Relaxed structures: MgCd3Se4

In MgCd3Se4, one Se atom in 16 (site 1 of 4) was replaced by S, Cl or Sb. All runs used one cell of 32 atoms, in which the atoms and the lattice relaxed.

MgCd3Se4 (P3m1), relaxed in r2SCAN+D4:
{"group": "P3m1", "cell": {"a": 4.295, "c": 13.978}, "sites": [["Cd", "1a", 0, 0, 0.7497], ["Cd", "1b", "1/3", "2/3", 0.0033], ["Cd", "1b", "1/3", "2/3", 0.4953], ["Mg", "1a", 0, 0, 0.2521], ["Se", "1a", 0, 0, 0.0681], ["Se", "1a", 0, 0, 0.5602], ["Se", "1b", "1/3", "2/3", 0.3057], ["Se", "1b", "1/3", "2/3", 0.8138]]}

S substituting for Se (site 1 of 4) in MgCd3Se4 (P3m1), 1 in 16, relaxed in r2SCAN:
{"group": "P3m1", "cell": {"a": 8.6, "c": 13.988}, "sites": [["Cd", "1a", 0, 0, 0.005], ["Cd", "1a", 0, 0, 0.4957], ["Cd", "1c", "2/3", "1/3", 0.742], ["Cd", "3d", 0.1664, 0.3327, 0.7497], ["Cd", "3d", 0.5004, 0.0007, 0.0018], ["Cd", "3d", 0.5041, 0.0083, 0.498], ["Mg", "1c", "2/3", "1/3", 0.2518], ["Mg", "3d", 0.1671, 0.3342, 0.253], ["S", "1c", "2/3", "1/3", 0.5588], ["Se", "1a", 0, 0, 0.3057], ["Se", "1a", 0, 0, 0.815], ["Se", "1c", "2/3", "1/3", 0.0678], ["Se", "3d", 0.167, 0.334, 0.5599], ["Se", "3d", 0.1674, 0.3348, 0.0683], ["Se", "3d", 0.5006, 0.0013, 0.3077], ["Se", "3d", 0.5013, 0.0026, 0.8119]]}

S substituting for Se (site 1 of 4) in MgCd3Se4 (P3m1), 1 in 16, relaxed in PBEsol:
{"group": "P3m1", "cell": {"a": 8.544, "c": 13.878}, "sites": [["Cd", "1a", 0, 0, 0.0046], ["Cd", "1a", 0, 0, 0.4964], ["Cd", "1c", "2/3", "1/3", 0.7421], ["Cd", "3d", 0.1663, 0.3327, 0.7498], ["Cd", "3d", 0.5003, 0.0006, 0.0013], ["Cd", "3d", 0.5043, 0.0087, 0.4988], ["Mg", "1c", "2/3", "1/3", 0.2517], ["Mg", "3d", 0.1672, 0.3343, 0.2533], ["S", "1c", "2/3", "1/3", 0.559], ["Se", "1a", 0, 0, 0.3066], ["Se", "1a", 0, 0, 0.8147], ["Se", "1c", "2/3", "1/3", 0.0665], ["Se", "3d", 0.167, 0.3341, 0.56], ["Se", "3d", 0.1674, 0.3349, 0.0672], ["Se", "3d", 0.5007, 0.0014, 0.3087], ["Se", "3d", 0.5013, 0.0025, 0.8114]]}

S substituting for Se (site 1 of 4) in MgCd3Se4 (P3m1), 1 in 16, relaxed in r2SCAN+D4:
{"group": "P3m1", "cell": {"a": 8.567, "c": 13.938}, "sites": [["Cd", "1a", 0, 0, 0.0051], ["Cd", "1a", 0, 0, 0.4955], ["Cd", "1c", "2/3", "1/3", 0.7418], ["Cd", "3d", 0.1663, 0.3327, 0.7497], ["Cd", "3d", 0.5004, 0.0007, 0.0018], ["Cd", "3d", 0.5042, 0.0083, 0.4979], ["Mg", "1c", "2/3", "1/3", 0.2519], ["Mg", "3d", 0.1671, 0.3343, 0.2531], ["S", "1c", "2/3", "1/3", 0.5587], ["Se", "1a", 0, 0, 0.3055], ["Se", "1a", 0, 0, 0.8152], ["Se", "1c", "2/3", "1/3", 0.0679], ["Se", "3d", 0.167, 0.334, 0.56], ["Se", "3d", 0.1674, 0.3349, 0.0684], ["Se", "3d", 0.5006, 0.0012, 0.3076], ["Se", "3d", 0.5013, 0.0027, 0.8119]]}

Cl substituting for Se (site 1 of 4) in MgCd3Se4 (P3m1), 1 in 16, relaxed in r2SCAN:
{"group": "P3m1", "cell": {"a": 8.654, "c": 14.109}, "sites": [["Cd", "1a", 0, 0, 0.0065], ["Cd", "1a", 0, 0, 0.4903], ["Cd", "1c", "2/3", "1/3", 0.7623], ["Cd", "3d", 0.0004, 0.5002, 0.0029], ["Cd", "3d", 0.0145, 0.5072, 0.4937], ["Cd", "3d", 0.1647, 0.3293, 0.751], ["Cl", "1c", "2/3", "1/3", 0.5613], ["Mg", "1c", "2/3", "1/3", 0.2494], ["Mg", "3d", 0.1669, 0.3339, 0.2503], ["Se", "1a", 0, 0, 0.3027], ["Se", "1a", 0, 0, 0.817], ["Se", "1c", "2/3", "1/3", 0.0667], ["Se", "3d", 0.0027, 0.5014, 0.8128], ["Se", "3d", 0.1644, 0.3289, 0.5612], ["Se", "3d", 0.1674, 0.3347, 0.0679], ["Se", "3d", 0.5008, 0.0015, 0.306]]}

Cl substituting for Se (site 1 of 4) in MgCd3Se4 (P3m1), 1 in 16, relaxed in PBEsol:
{"group": "P3m1", "cell": {"a": 8.597, "c": 13.993}, "sites": [["Cd", "1a", 0, 0, 0.0066], ["Cd", "1a", 0, 0, 0.4903], ["Cd", "1c", "2/3", "1/3", 0.7617], ["Cd", "3d", 0.0002, 0.5001, 0.0021], ["Cd", "3d", 0.0148, 0.5074, 0.4947], ["Cd", "3d", 0.1645, 0.3291, 0.7512], ["Cl", "1c", "2/3", "1/3", 0.5613], ["Mg", "1c", "2/3", "1/3", 0.2495], ["Mg", "3d", 0.1672, 0.3344, 0.2505], ["Se", "1a", 0, 0, 0.303], ["Se", "1a", 0, 0, 0.817], ["Se", "1c", "2/3", "1/3", 0.0654], ["Se", "3d", 0.0027, 0.5014, 0.8122], ["Se", "3d", 0.1641, 0.3282, 0.5616], ["Se", "3d", 0.1675, 0.3351, 0.0666], ["Se", "3d", 0.5008, 0.0017, 0.3072]]}

Cl substituting for Se (site 1 of 4) in MgCd3Se4 (P3m1), 1 in 16, relaxed in r2SCAN+D4:
{"group": "P3m1", "cell": {"a": 8.619, "c": 14.056}, "sites": [["Cd", "1a", 0, 0, 0.0068], ["Cd", "1a", 0, 0, 0.4899], ["Cd", "1c", "2/3", "1/3", 0.7617], ["Cd", "3d", 0.0004, 0.5002, 0.0026], ["Cd", "3d", 0.0137, 0.5068, 0.4939], ["Cd", "3d", 0.1646, 0.3291, 0.7509], ["Cl", "1c", "2/3", "1/3", 0.5617], ["Mg", "1c", "2/3", "1/3", 0.2494], ["Mg", "3d", 0.1671, 0.3341, 0.2504], ["Se", "1a", 0, 0, 0.3024], ["Se", "1a", 0, 0, 0.8173], ["Se", "1c", "2/3", "1/3", 0.0667], ["Se", "3d", 0.0027, 0.5014, 0.8127], ["Se", "3d", 0.1644, 0.3287, 0.5612], ["Se", "3d", 0.1675, 0.335, 0.068], ["Se", "3d", 0.5008, 0.0016, 0.306]]}

Sb substituting for Se (site 1 of 4) in MgCd3Se4 (P3m1), 1 in 16, spin-polarized, relaxed in r2SCAN:
{"group": "P3m1", "cell": {"a": 8.618, "c": 14.208}, "sites": [["Cd", "1a", 0, 0, 0.497], ["Cd", "1a", 0, 0, 0.9974], ["Cd", "1c", "2/3", "1/3", 0.76], ["Cd", "3d", 0.0021, 0.5011, 0.0062], ["Cd", "3d", 0.0067, 0.5033, 0.4883], ["Cd", "3d", 0.1685, 0.337, 0.7502], ["Mg", "1c", "2/3", "1/3", 0.251], ["Mg", "3d", 0.1651, 0.3301, 0.2494], ["Sb", "1c", "2/3", "1/3", 0.5669], ["Se", "1a", 0, 0, 0.3088], ["Se", "1a", 0, 0, 0.8104], ["Se", "1c", "2/3", "1/3", 0.0689], ["Se", "3d", 0.0029, 0.5015, 0.3017], ["Se", "3d", 0.0041, 0.502, 0.8194], ["Se", "3d", 0.1645, 0.3291, 0.0682], ["Se", "3d", 0.1675, 0.335, 0.5609]]}

Sb substituting for Se (site 1 of 4) in MgCd3Se4 (P3m1), 1 in 16, spin-polarized, relaxed in PBEsol:
{"group": "P3m1", "cell": {"a": 8.56, "c": 14.092}, "sites": [["Cd", "1a", 0, 0, 0.4984], ["Cd", "1a", 0, 0, 0.9964], ["Cd", "1c", "2/3", "1/3", 0.7598], ["Cd", "3d", 0.0021, 0.501, 0.0059], ["Cd", "3d", 0.0064, 0.5032, 0.4889], ["Cd", "3d", 0.1686, 0.3372, 0.7501], ["Mg", "1c", "2/3", "1/3", 0.2518], ["Mg", "3d", 0.1648, 0.3296, 0.2495], ["Sb", "1c", "2/3", "1/3", 0.5669], ["Se", "1a", 0, 0, 0.3104], ["Se", "1a", 0, 0, 0.8095], ["Se", "1c", "2/3", "1/3", 0.0681], ["Se", "3d", 0.0033, 0.5017, 0.3025], ["Se", "3d", 0.0039, 0.5019, 0.819], ["Se", "3d", 0.1644, 0.3288, 0.067], ["Se", "3d", 0.1676, 0.3353, 0.5611]]}

Sb substituting for Se (site 1 of 4) in MgCd3Se4 (P3m1), 1 in 16, spin-polarized, relaxed in r2SCAN+D4:
{"group": "P3m1", "cell": {"a": 8.582, "c": 14.159}, "sites": [["Cd", "1a", 0, 0, 0.4973], ["Cd", "1a", 0, 0, 0.9968], ["Cd", "1c", "2/3", "1/3", 0.7603], ["Cd", "3d", 0.0023, 0.5011, 0.0063], ["Cd", "3d", 0.0064, 0.5032, 0.488], ["Cd", "3d", 0.1686, 0.3372, 0.7499], ["Mg", "1c", "2/3", "1/3", 0.2511], ["Mg", "3d", 0.1649, 0.3298, 0.2494], ["Sb", "1c", "2/3", "1/3", 0.5672], ["Se", "1a", 0, 0, 0.3091], ["Se", "1a", 0, 0, 0.81], ["Se", "1c", "2/3", "1/3", 0.069], ["Se", "3d", 0.003, 0.5015, 0.3015], ["Se", "3d", 0.0042, 0.5021, 0.8196], ["Se", "3d", 0.1643, 0.3287, 0.0683], ["Se", "3d", 0.1677, 0.3353, 0.5609]]}
